Magnetic moments of BaMn2P2O8 (P-3)

The starting structure is that of BaCo2P2O8 (P-3), with Co replaced by Mn.

VASP relaxed the atoms and the lattice in PBE+U, with PBE PAW potentials (O, P, Mn_pv, Ba_sv_GW), a 520 eV cutoff, Gaussian smearing of 0.05 eV, U = 3.9 eV on Mn d and 5×5×3 k-points along the computed cell's own vectors. r2SCAN was run once at that geometry, with no U, from the same starting spins. The spins are collinear and spin–orbit coupling is left out, so no moment has an orbital part. An atom's moment is the part within a sphere round it, so the atoms' moments needn't add up to the cell's. In a test, such moments on V to Ni lay typically 0.2 to 0.4 μB from measured ordered moments. In a test, a search of spin orders like the one below ended with antiparallel spins for three in four known antiferromagnets, and with parallel ones for seven in eight ferromagnets.

Computing times, on virtual CPUs of a shared server
Method | k-points | Work | Runs | Total CPU time
PBE+U (VASP) | 5×5×3 | 1 cell of 13 atoms, relaxed | 7 | 85 min
r2SCAN (VASP) | 5×5×3 | 1 cell of 13 atoms, fixed geometry | 1 | 14 min
A total includes any relaxation, mostly from another method's geometry, and further runs for band edges, spin states, other properties or references, whose cells and meshes can differ.

The PBE+U formation energy is against the pure elements, each relaxed by the same method but with no U on Mn. It includes the fitted corrections of Wang et al. (2021) that the Materials Project uses: −0.687 eV for each O and −1.668 eV for each Mn. In a test on known compounds, such values lay typically 0.05 eV per atom from measured enthalpies, and over 0.18 in one case of ten. It doesn't show whether the crystal is stable against other compounds.

The crystal is trigonal (P-3). Its 13-atom cell in JSON:
{"lattice_angstrom": [[5.4282, 0.0, 0.0], [-2.7141, 4.7009, 0.0], [0.0, 0.0, 8.4119]], "species": ["O", "O", "O", "O", "O", "O", "O", "O", "P", "P", "Mn", "Mn", "Ba"], "fractional": [[0.5742, 0.9583, 0.1982], [0.0417, 0.6159, 0.1982], [0.3841, 0.4258, 0.1982], [0.4258, 0.0417, 0.8018], [0.9583, 0.3841, 0.8018], [0.6159, 0.5742, 0.8018], [0.3333, 0.6667, 0.4448], [0.6667, 0.3333, 0.5552], [0.3333, 0.6667, 0.263], [0.6667, 0.3333, 0.737], [0.3333, 0.6667, 0.682], [0.6667, 0.3333, 0.318], [0.0, 0.0, 0.0]]}

Spin moments in μB, in the same order of atoms:
PBE+U: −0.02 −0.02 −0.02 0.02 0.02 0.02 0.01 −0.01 0.00 0.00 4.61 −4.61 0.00
r2SCAN: −0.03 −0.03 −0.03 0.03 0.03 0.03 0.03 −0.03 0.00 0.00 4.53 −4.53 0.00

Net spin moment of the 13-atom cell: PBE+U gives 0.00 μB, r2SCAN gives 0.00 μB
Formation energy: PBE+U gives −2.822 eV/atom
Volume: PBE+U gives 16.51 Å³ per atom

In PBE+U the state given has antiparallel spins that cancel, and a gap at the computed k-points. Its spins started with sizes of 5 μB on Mn. The crystal was first relaxed from a start with parallel spins, and two other patterns of signs were then tried at that geometry. The lower lay 3 meV per atom of Mn below the first state, so it was relaxed in its turn and is the one given. The first had parallel spins, with a net moment of 10.00 μB for this cell. So small a difference leaves the true order open. The relaxation kept the symmetry of the atoms and their starting spins. Any distortions of under 0.02 Å were then averaged out.